Relaxed structures: Ta

Films of Ta with (311) faces were cut to different thicknesses. Each has the bulk's composition, and bare surfaces. The in-plane lattice was held at the bulk's, and all atoms relaxed.

The (311) surface of Ta (Im-3m), 3.5 Å film, relaxed in r2SCAN (VASP):
7
Lattice="4.682 0 0 -2.341 7.7643 0 0 0 15.9708" pbc="T T F"
Ta 2.341 2.159 6.773
Ta 2.341 5.27 6.945
Ta 0 7.227 7.81
Ta 0 4.235 7.985
Ta 0 1.243 8.161
Ta 2.341 3.2 9.026
Ta 2.341 6.311 9.198

The (311) surface of Ta (Im-3m), 3.5 Å film, relaxed in PBEsol (GPAW):
7
Lattice="4.6447 0 0 -2.3224 7.7024 0 0 0 15.9708" pbc="T T F"
Ta 2.322 2.125 6.8
Ta 2.322 5.194 6.924
Ta 0 7.149 7.783
Ta 0 4.201 7.985
Ta 0 1.254 8.188
Ta 2.322 3.208 9.047
Ta 2.322 6.277 9.17

The (311) surface of Ta (Im-3m), 4.5 Å film, relaxed in r2SCAN (VASP):
9
Lattice="4.682 0 0 -2.341 7.7643 0 0 0 16.9611" pbc="T T F"
Ta 2.341 5.026 6.753
Ta 2.341 2.138 7.258
Ta 0 6.962 7.582
Ta 0 4.243 7.982
Ta 0 1.412 8.481
Ta 2.341 6.344 8.979
Ta 2.341 3.625 9.379
Ta 2.341 0.686 9.703
Ta 0 5.561 10.208

The (311) surface of Ta (Im-3m), 4.5 Å film, relaxed in PBEsol (GPAW):
9
Lattice="4.6447 0 0 -2.3224 7.7024 0 0 0 16.9611" pbc="T T F"
Ta 2.322 4.902 6.76
Ta 2.322 2.133 7.192
Ta 0 6.954 7.581
Ta 0 4.204 8.016
Ta 0 1.4 8.481
Ta 2.322 6.299 8.945
Ta 2.322 3.549 9.38
Ta 2.322 0.668 9.769
Ta 0 5.601 10.201

The (311) surface of Ta (Im-3m), 5.4 Å film, relaxed in r2SCAN (VASP):
11
Lattice="4.682 0 0 -2.341 7.7643 0 0 0 17.9513" pbc="T T F"
Ta 2.341 5.102 6.742
Ta 2.341 2.334 7.109
Ta 0 7.033 7.605
Ta 0 4.186 8
Ta 0 1.409 8.466
Ta 2.341 6.353 8.976
Ta 2.341 3.532 9.485
Ta 2.341 0.755 9.951
Ta 0 5.672 10.346
Ta 0 2.607 10.842
Ta 2.341 7.603 11.209

The (311) surface of Ta (Im-3m), 5.4 Å film, relaxed in PBEsol (GPAW):
11
Lattice="4.6447 0 0 -2.3224 7.7024 0 0 0 17.9513" pbc="T T F"
Ta 2.322 5.05 6.749
Ta 2.322 2.292 7.12
Ta 0 6.992 7.596
Ta 0 4.155 8.01
Ta 0 1.393 8.466
Ta 2.322 6.302 8.976
Ta 2.322 3.508 9.485
Ta 2.322 0.746 9.942
Ta 0 5.612 10.356
Ta 0 2.61 10.831
Ta 2.322 7.554 11.202

The (311) surface of Ta (Im-3m), 6.4 Å film, relaxed in r2SCAN (VASP):
13
Lattice="4.682 0 0 -2.341 7.7643 0 0 0 18.9416" pbc="T T F"
Ta 2.341 5.173 6.782
Ta 2.341 2.389 7.041
Ta 0 7.052 7.567
Ta 0 4.198 7.953
Ta 0 1.376 8.363
Ta 2.341 6.326 9.091
Ta 2.341 3.529 9.471
Ta 2.341 0.733 9.85
Ta 0 5.682 10.578
Ta 0 2.86 10.989
Ta 0 0.007 11.374
Ta 2.341 4.669 11.901
Ta 2.341 1.885 12.16

The (311) surface of Ta (Im-3m), 6.4 Å film, relaxed in PBEsol (GPAW):
13
Lattice="4.6447 0 0 -2.3224 7.7024 0 0 0 18.9416" pbc="T T F"
Ta 2.322 5.112 6.79
Ta 2.322 2.344 7.058
Ta 0 6.988 7.561
Ta 0 4.163 7.969
Ta 0 1.365 8.383
Ta 2.322 6.279 9.088
Ta 2.322 3.501 9.471
Ta 2.322 0.723 9.854
Ta 0 5.638 10.558
Ta 0 2.839 10.973
Ta 0 0.014 11.38
Ta 2.322 4.658 11.883
Ta 2.322 1.89 12.152
